Computed properties of Al3GaSe3S2 (Cm)

This crystal was modelled from In4Se3S2 (C2/m) by replacing In by Al, then replacing 25% of the Al by Ga in an ordered pattern.

r2SCAN: meta-GGA DFT (VASP), gave the structure
PBEsol: plane-wave DFT (GPAW), relaxed for itself
MACE-MPA-0: machine-learned potential, relaxed for itself

Computing times, on virtual CPUs of a shared Intel Xeon server
Method | k-points | One run
r2SCAN (VASP) | 9×9×9 | not given
r2SCAN (GPAW) | 9×9×9 | 9.9 min on 8 CPUs
PBEsol (GPAW) | 9×9×9 | 3.8 min on 8 CPUs
MACE-MPA-0 | n/a | under 1 s on 1 CPU
One run is the wall time to compute the 9-atom cell from scratch, at fixed geometry with those k-points, plus any analysis of its bands, orbitals and charges, which differs between methods.

The formation energy's elemental references include the S8 molecule. The density of states is a broadened average over interpolated bands, and can be 20% or more from the value at the Fermi level itself.

data_Al3GaSe3S2
_symmetry_space_group_name_H-M 'Cm'
_symmetry_Int_Tables_number 8
_cell_length_a 12.429
_cell_length_b 3.731
_cell_length_c 9.434
_cell_angle_alpha 90
_cell_angle_beta 124.16
_cell_angle_gamma 90
loop_
_atom_site_label
_atom_site_fract_x
_atom_site_fract_y
_atom_site_fract_z
S1 0.6064 0 0.3668
S2 0.3925 0 0.6048
Se1 0.0079 0 0.0089
Se2 0.8079 0 0.2021
Se3 0.1882 0 0.8121
Ga1 0.7976 0 0.6825
Al1 0.2041 0 0.3235
Al2 0.5998 0 0.8928
Al3 0.3955 0 0.1066

Property | Method and value
Formation energy (eV/atom) | r2SCAN gives −0.760, PBEsol gives −0.711, MACE-MPA-0 gives −0.679
Volume per atom (Å³) | r2SCAN gives 20.11, PBEsol gives 19.57, MACE-MPA-0 gives 21.07
Bulk modulus (GPa) | MACE-MPA-0 gives 46
Density of states within 0.4 eV of E_F (states/eV per atom) | r2SCAN gives 0.18, PBEsol gives 0.21

It has no band gap in r2SCAN.

At 0 K, MACE-MPA-0 finds no imaginary vibration in a supercell of 36 atoms.